Crystal record: Zr2VTiSi4 (Pm)

Zr2VTiSi4 was built from Zr2WTiSi4 (Pm; itself made from TiSi by substitution) by replacing W by V.

Method
Our DFT code relaxed the cell in r2SCAN, with our DFT code's soft PAW datasets, plane waves to 500 eV, Gaussian smearing of 0.1 eV. A copy was also relaxed with PBEsol (our DFT code).

Computing times, on virtual CPUs of a shared AMD EPYC server
Method | k-points | One run
r2SCAN (our DFT code) | 7×9×5 | 92 s on 1 CPU
PBEsol (our DFT code) | 7×9×5 | 52 s on 1 CPU
SCAN (GPAW) | 7×9×5 | not given
HSE06 (our DFT code) | 6×7×4 | 2 min on 2 CPUs
HISS+SOC (our DFT code) | 6×7×4 | 5.1 min on 8 CPUs
PBEsol+DMFT (w2dynamics) | 10×8×6 | not given
One run is the wall time to compute the 8-atom cell from scratch, at fixed geometry with those k-points, plus any analysis of its bands, orbitals and charges, which differs between methods. DMFT's k-points and times are for primitive cells, which can have fewer atoms, and one run covers its bands and all the iterations of its loop.

The resistivity is only the part that phonons cause in a perfect, ordered crystal, by the Boltzmann equation with harmonic phonons and no thermal expansion. In tests, half of 74 compounds measured 1.1 to 2 times r2SCAN's value, or 1.2 to 2.1 times PBEsol's, in part from their defects. A quarter measured more, carbides often several times as much, and a few about a third less than was computed. The mean over directions is the inverse of the mean conductivity, and is near a polycrystal's value.

Properties
Method | Formation energy (eV/atom) | Volume per atom (Å³) | Resistivity from phonons at 300 K (mean over directions), in μΩ cm | Bulk modulus (GPa)
r2SCAN | −0.724 | 15.85 | 46.5 | n/a
PBEsol | −0.775 | 15.57 | 49.6 | 157

It has no band gap in r2SCAN, and the states at the Fermi level are mainly V d, Zr d and Ti d. It has none in HSE06 or HISS+SOC either. Dynamical mean-field theory (PBEsol+DMFT in w2dynamics; U = 3.7 eV and J = 0.57 eV on Ti d; U = 4.9 eV and J = 0.64 eV on V d) describes the paramagnet at 600 K. Such results depend on U and J. The paramagnet is a Fermi liquid. It has a mass enhancement of 1.2 and no large unscreened d moment.

Stability
At 0 K, r2SCAN finds no imaginary vibration in a supercell of 128 atoms.

Structure
Monoclinic, Pm (No. 6), with a = 5.126 Å, b = 3.699 Å, c = 6.694 Å, β = 92.1°
Si 1b (0.862, 1/2, 0.444), 1a (0.133, 0, 0.546), 1a (0.351, 0, 0.036), 1b (0.654, 1/2, 0.972)
Ti 1b (0.129, 1/2, 0.823)
Zr 1b (0.367, 1/2, 0.321), 1a (0.630, 0, 0.679)
V 1a (0.874, 0, 0.178)